Crystal record: KCr4O8 (I4/m)

The starting structure is Materials Project mp-18881.

Method
VASP relaxed the atoms and the lattice in PBE+U, with PBE PAW potentials (O, K_sv, Cr_pv), a 520 eV cutoff, Gaussian smearing of 0.05 eV, U = 3.7 eV on Cr d and 8×8×8 k-points along the computed cell's own vectors. r2SCAN was run once at that geometry, with no U, from the same starting spins. Its potential for Cr has the 3p shell in the core. The spins are collinear and spin–orbit coupling is left out, so no moment has an orbital part. An atom's moment is the part within a sphere round it, so the atoms' moments needn't add up to the cell's. In a test, such moments on V to Ni lay typically 0.2 to 0.4 μB from measured ordered moments. In a test, a search of spin orders like the one below ended with antiparallel spins for three in four known antiferromagnets, and with parallel ones for seven in eight ferromagnets.

Computing times, on virtual CPUs of a shared server
Method | k-points | Work | Runs | Total CPU time
PBE+U (VASP) | 8×8×8 | 1 cell of 13 atoms, relaxed | 7 | 5.8 h
r2SCAN (VASP) | 8×8×8 | 1 cell of 13 atoms, fixed geometry | 1 | 39 min
A total includes any relaxation, mostly from another method's geometry, and further runs for band edges, spin states, other properties or references, whose cells and meshes can differ.

In a metal, r2SCAN tends to overstate moments. The PBE+U formation energy is against the pure elements, each relaxed by the same method but with no U on Cr. It includes the fitted corrections of Wang et al. (2021) that the Materials Project uses: −0.687 eV for each O and −1.999 eV for each Cr. In a test on known compounds, such values lay typically 0.05 eV per atom from measured enthalpies, and over 0.18 in one case of ten. It doesn't show whether the crystal is stable against other compounds.

Results
Property | Method and value
Net spin moment of the 13-atom cell | PBE+U gives 9.00 μB, r2SCAN gives 9.00 μB
Formation energy | PBE+U gives −2.149 eV/atom
Volume | PBE+U gives 11.41 Å³ per atom

In PBE+U the state given has parallel spins, and no gap or one of under 0.1 eV. Its spins started with sizes of 4 μB on Cr. The crystal was first relaxed from a start with parallel spins, and two other patterns of signs were then tried at that geometry. The first state is the one given. The nearest other had antiparallel spins that cancel, and lay 108 meV per atom of Cr above it. An order that wasn't tried may lie lower. The relaxation kept the symmetry of the atoms and their starting spins. Any distortions of under 0.02 Å were then averaged out.

Structure
The crystal is tetragonal (I4/m). Its 13-atom cell in extended XYZ format, in Å:
13
Lattice="0 0 -3.0009 4.9706 -4.9706 -1.5005 -4.9706 -4.9706 1.5005" pbc="T T T"
O 1.538 -2.016 -3.001
O -1.538 -7.925 0
O -2.954 -3.433 -1.5
O 2.954 -6.508 -1.5
O 0.388 -6.587 -1.5
O -0.388 -3.354 -1.5
O 1.617 -4.582 -3.001
O -1.617 -5.359 0
K 0 0 -1.5
Cr -1.513 -6.603 -1.5
Cr 1.513 -3.338 -1.5
Cr 1.633 -6.483 -3.001
Cr -1.633 -3.458 0

Spin moments in μB, in the same order of atoms:
PBE+U: −0.09 −0.09 −0.09 −0.09 −0.23 −0.23 −0.23 −0.23 0.00 2.56 2.56 2.56 2.56
r2SCAN: −0.04 −0.04 −0.04 −0.04 −0.18 −0.18 −0.18 −0.18 0.00 2.44 2.44 2.44 2.44

Experiment
The measured lattice constant a is 9.76 Å (quoted by Forslund et al., 2019), while PBE+U gives 9.941 Å. The measured lattice constant c is 2.93 Å (quoted by Forslund et al., 2019), while PBE+U gives 3.001 Å.